Relaxed structures: Hf6InSb

In Hf6InSb, one Sb atom in 4 was replaced by Sn, Pb or Bi. All runs used one cell of 32 atoms, in which the atoms and the lattice relaxed.

Hf6InSb (Pm-3), relaxed in r2SCAN (VASP):
{"group": "Pm-3", "cell": {"a": 5.558}, "sites": [["Hf", "6f", 0, 0.5, 0.2486], ["In", "1a", 0, 0, 0], ["Sb", "1b", 0.5, 0.5, 0.5]]}

Hf6InSb (Pm-3), relaxed in PBEsol (VASP):
{"group": "Pm-3", "cell": {"a": 5.51}, "sites": [["Hf", "6f", 0, 0.5, 0.2487], ["In", "1a", 0, 0, 0], ["Sb", "1b", 0.5, 0.5, 0.5]]}

Hf6InSb (Pm-3), relaxed in vdW-DF2 (VASP):
{"group": "Pm-3", "cell": {"a": 5.7}, "sites": [["Hf", "6f", 0, 0.5, 0.2486], ["In", "1a", 0, 0, 0], ["Sb", "1b", 0.5, 0.5, 0.5]]}

Sn substituting for Sb in Hf6InSb (Pm-3), 1 in 4, relaxed in r2SCAN (VASP):
{"group": "Im-3", "cell": {"a": 11.122}, "sites": [["Hf", "24g", 0, 0.2494, 0.3741], ["Hf", "24g", 0, 0.2511, 0.1253], ["In", "8c", 0.25, 0.25, 0.25], ["Sb", "6b", 0, 0, 0.5], ["Sn", "2a", 0, 0, 0]]}

Sn substituting for Sb in Hf6InSb (Pm-3), 1 in 4, relaxed in PBEsol (VASP):
{"group": "Im-3", "cell": {"a": 11.024}, "sites": [["Hf", "24g", 0, 0.2493, 0.3742], ["Hf", "24g", 0, 0.2511, 0.1253], ["In", "8c", 0.25, 0.25, 0.25], ["Sb", "6b", 0, 0, 0.5], ["Sn", "2a", 0, 0, 0]]}

Sn substituting for Sb in Hf6InSb (Pm-3), 1 in 4, relaxed in vdW-DF2 (VASP):
{"group": "Im-3", "cell": {"a": 11.399}, "sites": [["Hf", "24g", 0, 0.2493, 0.3741], ["Hf", "24g", 0, 0.2503, 0.1253], ["In", "8c", 0.25, 0.25, 0.25], ["Sb", "6b", 0, 0, 0.5], ["Sn", "2a", 0, 0, 0]]}

Pb substituting for Sb in Hf6InSb (Pm-3), 1 in 4, relaxed in r2SCAN (VASP):
{"group": "Im-3", "cell": {"a": 11.133}, "sites": [["Hf", "24g", 0, 0.2494, 0.374], ["Hf", "24g", 0, 0.2538, 0.1253], ["In", "8c", 0.25, 0.25, 0.25], ["Pb", "2a", 0, 0, 0], ["Sb", "6b", 0, 0, 0.5]]}

Pb substituting for Sb in Hf6InSb (Pm-3), 1 in 4, relaxed in PBEsol (VASP):
{"group": "Im-3", "cell": {"a": 11.036}, "sites": [["Hf", "24g", 0, 0.2492, 0.3742], ["Hf", "24g", 0, 0.2537, 0.1255], ["In", "8c", 0.25, 0.25, 0.25], ["Pb", "2a", 0, 0, 0], ["Sb", "6b", 0, 0, 0.5]]}

Pb substituting for Sb in Hf6InSb (Pm-3), 1 in 4, relaxed in vdW-DF2 (VASP):
{"group": "Im-3", "cell": {"a": 11.416}, "sites": [["Hf", "24g", 0, 0.2492, 0.374], ["Hf", "24g", 0, 0.2539, 0.1254], ["In", "8c", 0.25, 0.25, 0.25], ["Pb", "2a", 0, 0, 0], ["Sb", "6b", 0, 0, 0.5]]}

Bi substituting for Sb in Hf6InSb (Pm-3), 1 in 4, relaxed in r2SCAN (VASP):
{"group": "Im-3", "cell": {"a": 11.14}, "sites": [["Bi", "2a", 0, 0, 0], ["Hf", "24g", 0, 0.2499, 0.3741], ["Hf", "24g", 0, 0.2544, 0.1258], ["In", "8c", 0.25, 0.25, 0.25], ["Sb", "6b", 0, 0, 0.5]]}

Bi substituting for Sb in Hf6InSb (Pm-3), 1 in 4, relaxed in PBEsol (VASP):
{"group": "Im-3", "cell": {"a": 11.042}, "sites": [["Bi", "2a", 0, 0, 0], ["Hf", "24g", 0, 0.2498, 0.3743], ["Hf", "24g", 0, 0.2541, 0.1259], ["In", "8c", 0.25, 0.25, 0.25], ["Sb", "6b", 0, 0, 0.5]]}

Bi substituting for Sb in Hf6InSb (Pm-3), 1 in 4, relaxed in vdW-DF2 (VASP):
{"group": "Im-3", "cell": {"a": 11.423}, "sites": [["Bi", "2a", 0, 0, 0], ["Hf", "24g", 0, 0.2498, 0.3742], ["Hf", "24g", 0, 0.255, 0.1259], ["In", "8c", 0.25, 0.25, 0.25], ["Sb", "6b", 0, 0, 0.5]]}
